Relaxed structures: GeSi5C6

In GeSi5C6, one C atom in 24 (site 5 of 6) was replaced by B or N. All runs used one cell of 48 atoms, in which the atoms and the lattice relaxed.

B substituting for C (site 5 of 6) in GeSi5C6 (P3m1), 1 in 24, relaxed in PBEsol (VASP):
{"group": "P3m1", "cell": {"a": 6.219, "c": 15.327}, "sites": [["B", "1a", 0, 0, 0.5409], ["C", "1a", 0, 0, 0.209], ["C", "1b", "1/3", "2/3", 0.0441], ["C", "1b", "1/3", "2/3", 0.7033], ["C", "1c", "2/3", "1/3", 0.3726], ["C", "1c", "2/3", "1/3", 0.8819], ["C", "3d", 0.1668, 0.3336, 0.8801], ["C", "3d", 0.1682, 0.3365, 0.3716], ["C", "3d", 0.3327, 0.1663, 0.0442], ["C", "3d", 0.3363, 0.1681, 0.7058], ["C", "3d", 0.5002, 0.0005, 0.2078], ["C", "3d", 0.5005, 0.001, 0.5392], ["Ge", "1b", "1/3", "2/3", 0.8333], ["Ge", "3d", 0.3351, 0.1675, 0.8346], ["Si", "1a", 0, 0, 0.3328], ["Si", "1a", 0, 0, 0.6669], ["Si", "1b", "1/3", "2/3", 0.1674], ["Si", "1c", "2/3", "1/3", 0.0042], ["Si", "1c", "2/3", "1/3", 0.4969], ["Si", "3d", 0.1668, 0.3335, 0.0032], ["Si", "3d", 0.1698, 0.3395, 0.4952], ["Si", "3d", 0.3328, 0.1664, 0.1675], ["Si", "3d", 0.5001, 0.0001, 0.331], ["Si", "3d", 0.5003, 0.0006, 0.6635]]}

N substituting for C (site 5 of 6) in GeSi5C6 (P3m1), 1 in 24, relaxed in PBEsol (VASP):
{"group": "P3m1", "cell": {"a": 6.202, "c": 15.214}, "sites": [["C", "1a", 0, 0, 0.2085], ["C", "1b", "1/3", "2/3", 0.0441], ["C", "1b", "1/3", "2/3", 0.7031], ["C", "1c", "2/3", "1/3", 0.3741], ["C", "1c", "2/3", "1/3", 0.8785], ["C", "3d", 0.0002, 0.5001, 0.2092], ["C", "3d", 0.1658, 0.3315, 0.3745], ["C", "3d", 0.1667, 0.3333, 0.8794], ["C", "3d", 0.3323, 0.1661, 0.7018], ["C", "3d", 0.3336, 0.1668, 0.0439], ["C", "3d", 0.5005, 0.0009, 0.5394], ["Ge", "1b", "1/3", "2/3", 0.8334], ["Ge", "3d", 0.3324, 0.1662, 0.8331], ["N", "1a", 0, 0, 0.5394], ["Si", "1a", 0, 0, 0.3318], ["Si", "1a", 0, 0, 0.6641], ["Si", "1b", "1/3", "2/3", 0.1681], ["Si", "1c", "2/3", "1/3", 0.003], ["Si", "1c", "2/3", "1/3", 0.498], ["Si", "3d", 0.0004, 0.5002, 0.6634], ["Si", "3d", 0.1667, 0.3333, 0.0034], ["Si", "3d", 0.1699, 0.3397, 0.4975], ["Si", "3d", 0.3338, 0.1669, 0.1679], ["Si", "3d", 0.5004, 0.0008, 0.3328]]}
